ScZrTi2P2 (I4mm)

The starting structure is a calculated one from the Open Quantum Materials Database.

How was it computed?
Our DFT code relaxed the cell in r2SCAN, with our DFT code's soft PAW datasets, plane waves to 500 eV, Gaussian smearing of 0.1 eV. That geometry also served for the hybrid HSE06 (our DFT code). A copy was also relaxed with PBEsol (our DFT code) and the machine-learned potential MACE-MPA-0.

Computing times, on virtual CPUs of a shared AMD EPYC server
Method | k-points | One run
r2SCAN (our DFT code) | 10×10×10 | 58 s on 1 CPU
r2SCAN (VASP) | 10×10×10 | not given
PBEsol (our DFT code) | 10×10×10 | 34 s on 1 CPU
r2SCAN (our DFT code, second run) | 10×10×10 | 40 s on 1 CPU
HSE06 (our DFT code) | 10×10×10 | 54 s on 8 CPUs
HSE12s (our DFT code) | 10×10×10 | 63 s on 8 CPUs
MACE-MPA-0 | n/a | under 1 s on 1 CPU
PBEsol+DMFT (w2dynamics) | 10×10×10 | not given
One run is the wall time to compute the 6-atom cell from scratch, at fixed geometry with those k-points, plus any analysis of its bands, orbitals and charges, which differs between methods. DMFT's k-points and times are for primitive cells, which can have fewer atoms, and one run covers its bands and all the iterations of its loop.

The formation energy's elemental references include orthorhombic P. HSE06 tends to make a metal's bands too wide and its moments too large, so a GGA is often nearer to measurement. The density of states is a broadened average over interpolated bands, and can be 20% or more from the value at the Fermi level itself.

Where are the atoms?
The crystal is tetragonal (I4mm). Its primitive cell in extended XYZ format, in Å:
6
Lattice="0 3.7073 0 3.7073 0 0 1.8536 1.8536 -7.2099" pbc="T T T"
P 3.707 3.707 -6.493
P 3.707 3.707 -2.764
Sc 3.707 3.707 -0.002
Ti 1.854 3.707 -4.626
Ti 3.707 1.854 -4.626
Zr 1.854 1.854 -2.054

What does the calculation predict?
Property | r2SCAN | HSE06 | PBEsol | MACE-MPA-0
Formation energy (eV/atom) | −1.269 | n/a | −1.253 | −1.158
Volume per atom (Å³) | 16.52 | n/a | 15.99 | 16.48
Bulk modulus (GPa) | n/a | n/a | 143 | 142
Density of states at E_F (states/eV per atom) | 0.67 | 0.50 | 0.71 | n/a
Shear modulus (GPa) | n/a | n/a | 87 | 80
Debye temperature from elasticity (K) | n/a | n/a | 541 | 523
Highest phonon at Γ (cm⁻¹) | n/a | n/a | 362 | 327

It has no band gap in r2SCAN. It has none in HSE06 or HSE12s either. Dynamical mean-field theory (PBEsol+DMFT in w2dynamics; U = 3.7 eV and J = 0.57 eV on Ti d; a static U of 2 eV on P p) describes the paramagnet at 600 K. Such results depend on U and J, and some true Mott insulators stay metals. The paramagnet is a Fermi liquid. It has a mass enhancement of 1.2 and no large unscreened d moment.

What is known of its stability?
At 0 K, PBEsol finds no imaginary vibration at the zone centre.